SrNiP (P-6m2)

This crystal was derived from YPtP (P-6m2) by replacing Y by Sr, then replacing Pt by Ni.

r2SCAN: meta-GGA DFT (our DFT code), gave the structure
HSE06: hybrid DFT (our DFT code), relaxed for itself
PBEsol: plane-wave DFT (our DFT code), relaxed for itself
RPA@r2SCAN: random-phase approximation (VASP), at the r2SCAN geometry

Computing times, on virtual CPUs of a shared AMD EPYC server
Method | k-points | One run
r2SCAN (our DFT code) | 10×10×8 | 23 s on 1 CPU
r2SCAN (VASP) | 10×10×8 | not given
PBEsol (our DFT code) | 10×10×8 | 18 s on 1 CPU
rMS-RPBEl (VASP) | 10×10×8 | not given
LAK (VASP) | 10×10×8 | not given
HSE06 (our DFT code) | 8×8×7 | 37 s on 2 CPUs
HISS (our DFT code) | 8×8×7 | 41 s on 2 CPUs
RPA@r2SCAN (VASP) | n/a | not given
PBEsol+DMFT (w2dynamics) | 18×18×14 | not given
One run is the wall time to compute the 3-atom cell from scratch, at fixed geometry with those k-points, plus any analysis of its bands, orbitals and charges, which differs between methods. The RPA's time for a cell covers about twenty starts of its program, on the primitive cell and several k-meshes, which count as one run. DMFT's k-points and times are for primitive cells, which can have fewer atoms, and one run covers its bands and all the iterations of its loop.

The properties listed below are for a state with no moment on Ni. The formation energy's elemental references include orthorhombic P. The RPA's numerical error is about 5 meV per atom in a crystal with a clear gap and 15 in one without, or at times three times that, so it doesn't resolve smaller differences. Its formation energies count from magnetic elements whose own energies can be 0.1 to 0.2 eV per atom off. HSE06 tends to make a metal's bands too wide and its moments too large, so a GGA is often nearer to measurement. The density of states is a broadened average over interpolated bands, and can be 20% or more from the value at the Fermi level itself.

The crystal is hexagonal (P-6m2). Its primitive cell in extended XYZ format, in Å:
3
Lattice="3.8992 0 0 -1.9496 3.3768 0 0 0 4.5201" pbc="T T T"
P 1.95 1.126 2.26
Sr 0 0 0
Ni 0 2.251 2.26

Property | r2SCAN | HSE06 | PBEsol | RPA@r2SCAN
Formation energy (eV/atom) | −0.954 | −0.894 | −0.896 | −0.888
Volume per atom (Å³) | 19.84 | 19.76 | 19.31 | n/a
Bulk modulus (GPa) | n/a | 84 | 87 | n/a
Density of states at E_F (states/eV per atom) | 0.58 | 0.35 | 0.62 | n/a
Shear modulus (GPa) | n/a | n/a | 45 | n/a
Debye temperature from elasticity (K) | n/a | n/a | 367 | n/a

It has no band gap in r2SCAN. It has none in HSE06 or HISS either. Dynamical mean-field theory (PBEsol+DMFT in w2dynamics; U = 8.5 eV and J = 0.93 eV on Ni d; a static U of 2 eV on P p) describes the paramagnet at 600 K. Such results depend on U and J, and some true Mott insulators stay metals. The paramagnet is a Fermi liquid. It has a mass enhancement of 1.4 and no large unscreened d moment.

At 0 K, r2SCAN finds no imaginary vibration at the zone centre.